SrZnGa4 (P6/mmm)

SrZnGa4 was derived from SrMgGa4 (P-6m2) by replacing Mg by Zn.

Structure relaxed by r2SCAN in our DFT code. Relaxed separately: the hybrid HSE06 (our DFT code).

Computing times, on virtual CPUs of a shared AMD EPYC server
Method | k-points | One run
r2SCAN (our DFT code) | 10×10×5 | 42 s on 1 CPU
r2SCAN+SOC (our DFT code) | 10×10×5 | 80 s on 1 CPU
rMS-RPBEl (VASP) | 10×10×5 | not given
HSE06 (our DFT code) | 8×8×4 | 43 s on 4 CPUs
HISS (our DFT code) | 8×8×4 | 47 s on 4 CPUs
One run is the wall time to compute the 6-atom cell from scratch, at fixed geometry with those k-points, plus any analysis of its bands, orbitals and charges, which differs between methods.

A machine-learned potential finds that this structure, once disturbed, distorts and gains at least 10 meV per atom. The plasma energy is the unscreened one, from the bands' slopes on the Fermi surface, which was sampled on a fine grid of its own, and not on the k-mesh. It is not the plasmon's energy, which is shifted by transitions between bands. Among metals that have been measured, Drude fits to optical data mostly come within 10% of such values for simple and noble metals. They are up to about 40% lower for transition metals and their compounds, and lower still for strongly correlated ones. The mean over directions is a root mean square, and can be far from the value in any one direction: here the values in the basal plane and along c differ by a factor of up to 1.8. The product ρλ of resistivity and mean free path follows from the Fermi surface alone, which was sampled on a fine grid of its own, and not on the k-mesh. It assumes one mean free path λ for all electrons, and gives neither ρ nor λ by itself. The smaller it is, the less resistivity a thin film's or wire's surfaces add. As a guide to real films it is rough: among metals that have been measured, fits to resistivity against thickness match it for some, and are larger for most, at times tenfold. The mean over directions is a harmonic one, and can be far from the value in any one direction: here the values in the basal plane and along c differ by a factor of up to 2.3. HSE06 tends to make a metal's bands too wide and its moments too large, so a GGA is often nearer to measurement.

data_SrZnGa4
_symmetry_space_group_name_H-M 'P6/mmm'
_symmetry_Int_Tables_number 191
_cell_length_a 4.504
_cell_length_b 4.504
_cell_length_c 7.035
_cell_angle_alpha 90
_cell_angle_beta 90
_cell_angle_gamma 120
loop_
_atom_site_label
_atom_site_fract_x
_atom_site_fract_y
_atom_site_fract_z
Zn1 0 0 0.5
Ga1 0.3333 0.6667 0.3049
Sr1 0 0 0

Property | r2SCAN | HSE06
Formation energy (eV/atom) | −0.259 | −0.244
Volume per atom (Å³) | 20.60 | 21.06
Drude plasma energy (mean over directions), in eV | 6.77 | n/a
Resistivity times mean free path, ρλ (mean over directions), in 10⁻¹⁶ Ω m² | 11.3 | n/a

It has no band gap in r2SCAN. It has none in HSE06 or HISS either.

At 0 K, PBEsol in our DFT code finds almost no stiffness against one strain.